Relaxed structures: VRh

Shear strain was applied to VRh between [110] and [001]. The strain is the decrease of the right angle between them, in hundredths of a radian. Only the atoms relaxed in the strained cells.

VRh (P4/mmm), +1.12% shear strain between [110] and [001], relaxed in r2SCAN (our DFT code):
{"group": "C2/m", "cell": {"a": 3.846, "b": 3.846, "c": 3.624, "beta": 90.64}, "sites": [["Rh", "2d", 0, 0.5, 0.5], ["V", "2a", 0, 0, 0]]}

VRh (P4/mmm), +1.12% shear strain between [110] and [001], relaxed in PBEsol (Quantum ESPRESSO):
{"group": "C2/m", "cell": {"a": 3.821, "b": 3.821, "c": 3.613, "beta": 90.64}, "sites": [["Rh", "2d", 0, 0.5, 0.5], ["V", "2a", 0, 0, 0]]}

VRh (P4/mmm), +1.12% shear strain between [110] and [001], relaxed in LDA (GPAW):
{"group": "C2/m", "cell": {"a": 3.79, "b": 3.79, "c": 3.598, "beta": 90.64}, "sites": [["Rh", "2d", 0, 0.5, 0.5], ["V", "2a", 0, 0, 0]]}

VRh (P4/mmm), +1.12% shear strain between [110] and [001], relaxed in r2SCAN+SOC (our DFT code):
{"group": "C2/m", "cell": {"a": 3.845, "b": 3.845, "c": 3.624, "beta": 90.64}, "sites": [["Rh", "2d", 0, 0.5, 0.5], ["V", "2a", 0, 0, 0]]}

VRh (P4/mmm), +1.12% shear strain between [110] and [001], relaxed in SCAN+rVV10 (VASP):
{"group": "C2/m", "cell": {"a": 3.83, "b": 3.83, "c": 3.593, "beta": 90.64}, "sites": [["Rh", "2d", 0, 0.5, 0.5], ["V", "2a", 0, 0, 0]]}

VRh (P4/mmm), +1.12% shear strain between [110] and [001], relaxed in HISS (our DFT code):
{"group": "C2/m", "cell": {"a": 3.793, "b": 3.793, "c": 3.63, "beta": 90.64}, "sites": [["Rh", "2d", 0, 0.5, 0.5], ["V", "2a", 0, 0, 0]]}

VRh (P4/mmm), +1.12% shear strain between [110] and [001], relaxed in HSE06 (our DFT code):
{"group": "C2/m", "cell": {"a": 3.809, "b": 3.809, "c": 3.633, "beta": 90.64}, "sites": [["Rh", "2d", 0, 0.5, 0.5], ["V", "2a", 0, 0, 0]]}

VRh (P4/mmm), +2.25% shear strain between [110] and [001], relaxed in r2SCAN (our DFT code):
{"group": "C2/m", "cell": {"a": 3.846, "b": 3.846, "c": 3.624, "beta": 91.29}, "sites": [["Rh", "2d", 0, 0.5, 0.5], ["V", "2a", 0, 0, 0]]}

VRh (P4/mmm), +2.25% shear strain between [110] and [001], relaxed in PBEsol (Quantum ESPRESSO):
{"group": "C2/m", "cell": {"a": 3.822, "b": 3.821, "c": 3.613, "beta": 91.29}, "sites": [["Rh", "2d", 0, 0.5, 0.5], ["V", "2a", 0, 0, 0]]}

VRh (P4/mmm), +2.25% shear strain between [110] and [001], relaxed in LDA (GPAW):
{"group": "C2/m", "cell": {"a": 3.79, "b": 3.79, "c": 3.598, "beta": 91.29}, "sites": [["Rh", "2d", 0, 0.5, 0.5], ["V", "2a", 0, 0, 0]]}

VRh (P4/mmm), +2.25% shear strain between [110] and [001], relaxed in r2SCAN+SOC (our DFT code):
{"group": "C2/m", "cell": {"a": 3.845, "b": 3.845, "c": 3.625, "beta": 91.29}, "sites": [["Rh", "2d", 0, 0.5, 0.5], ["V", "2a", 0, 0, 0]]}

VRh (P4/mmm), +2.25% shear strain between [110] and [001], relaxed in SCAN+rVV10 (VASP):
{"group": "C2/m", "cell": {"a": 3.83, "b": 3.83, "c": 3.593, "beta": 91.29}, "sites": [["Rh", "2d", 0, 0.5, 0.5], ["V", "2a", 0, 0, 0]]}

VRh (P4/mmm), +2.25% shear strain between [110] and [001], relaxed in HISS (our DFT code):
{"group": "C2/m", "cell": {"a": 3.793, "b": 3.793, "c": 3.63, "beta": 91.29}, "sites": [["Rh", "2d", 0, 0.5, 0.5], ["V", "2a", 0, 0, 0]]}

VRh (P4/mmm), +2.25% shear strain between [110] and [001], relaxed in HSE06 (our DFT code):
{"group": "C2/m", "cell": {"a": 3.809, "b": 3.809, "c": 3.633, "beta": 91.29}, "sites": [["Rh", "2d", 0, 0.5, 0.5], ["V", "2a", 0, 0, 0]]}

VRh (P4/mmm), +3.38% shear strain between [110] and [001], relaxed in r2SCAN (our DFT code):
{"group": "C2/m", "cell": {"a": 3.846, "b": 3.846, "c": 3.624, "beta": 91.94}, "sites": [["Rh", "2d", 0, 0.5, 0.5], ["V", "2a", 0, 0, 0]]}

VRh (P4/mmm), +3.38% shear strain between [110] and [001], relaxed in PBEsol (Quantum ESPRESSO):
{"group": "C2/m", "cell": {"a": 3.822, "b": 3.821, "c": 3.613, "beta": 91.94}, "sites": [["Rh", "2d", 0, 0.5, 0.5], ["V", "2a", 0, 0, 0]]}

VRh (P4/mmm), +3.38% shear strain between [110] and [001], relaxed in LDA (GPAW):
{"group": "C2/m", "cell": {"a": 3.79, "b": 3.79, "c": 3.598, "beta": 91.94}, "sites": [["Rh", "2d", 0, 0.5, 0.5], ["V", "2a", 0, 0, 0]]}

VRh (P4/mmm), +3.38% shear strain between [110] and [001], relaxed in r2SCAN+SOC (our DFT code):
{"group": "C2/m", "cell": {"a": 3.846, "b": 3.845, "c": 3.625, "beta": 91.94}, "sites": [["Rh", "2d", 0, 0.5, 0.5], ["V", "2a", 0, 0, 0]]}

VRh (P4/mmm), +3.38% shear strain between [110] and [001], relaxed in SCAN+rVV10 (VASP):
{"group": "C2/m", "cell": {"a": 3.83, "b": 3.83, "c": 3.594, "beta": 91.94}, "sites": [["Rh", "2d", 0, 0.5, 0.5], ["V", "2a", 0, 0, 0]]}

VRh (P4/mmm), +3.38% shear strain between [110] and [001], relaxed in HISS (our DFT code):
{"group": "C2/m", "cell": {"a": 3.794, "b": 3.793, "c": 3.631, "beta": 91.94}, "sites": [["Rh", "2d", 0, 0.5, 0.5], ["V", "2a", 0, 0, 0]]}

VRh (P4/mmm), +3.38% shear strain between [110] and [001], relaxed in HSE06 (our DFT code):
{"group": "C2/m", "cell": {"a": 3.809, "b": 3.809, "c": 3.633, "beta": 91.94}, "sites": [["Rh", "2d", 0, 0.5, 0.5], ["V", "2a", 0, 0, 0]]}
